Hf3Nb5C8 (Amm2)

This crystal was derived from Hf3Nb5N8 (Amm2; itself made from NbN by substitution) by replacing N by C.

Method
The geometry is from r2SCAN (VASP, 520 eV cutoff) under symmetry constraints. Values from PBE (VASP) and the machine-learned potential PET-MAD-S 1.6 follow a separate relaxation.

Computing times, on virtual CPUs of a shared server
Method | k-points | One run
r2SCAN (VASP) | 7×6×6 | not given
r2SCAN (GPAW) | 7×6×6 | 13 min on 8 CPUs
PBE (VASP) | 7×6×6 | not given
PET-MAD-S 1.6 | n/a | under 1 s on 1 CPU
One run is the wall time to compute the 16-atom cell from scratch, at fixed geometry with those k-points, plus any analysis of its bands, orbitals and charges, which differs between methods.

The formation energy's elemental references include diamond-cubic C.

Structure
The crystal is orthorhombic, Amm2 (No. 38), with a = 4.531 Å, b = 6.413 Å, c = 12.835 Å. Its sites are C 2a (0, 0, 0.0018), 2a (0, 0, 0.7484), 4e (1/2, 0.248, 0.1245), 2a (0, 0, 0.5010), 4e (1/2, 0.247, 0.3758), 2a (0, 0, 0.2483); Nb 2b (1/2, 0, 0.5022), 2b (1/2, 0, 0.2483), 4d (0, 0.248, 0.1240), 2b (1/2, 0, 0.0017); Hf 2b (1/2, 0, 0.7489), 4d (0, 0.250, 0.3755).

Properties
Method | Formation energy (eV/atom) | Volume per atom (Å³) | Bulk modulus (GPa)
r2SCAN | −0.891 | 11.65 | n/a
PBE | −0.774 | 11.70 | n/a
PET-MAD-S 1.6 | −0.871 | 11.62 | 264

It has no band gap in r2SCAN, and the states at the Fermi level are mainly Nb d.

Stability
At 0 K, PET-MAD-S 1.6 finds no imaginary vibration in a supercell of 32 atoms.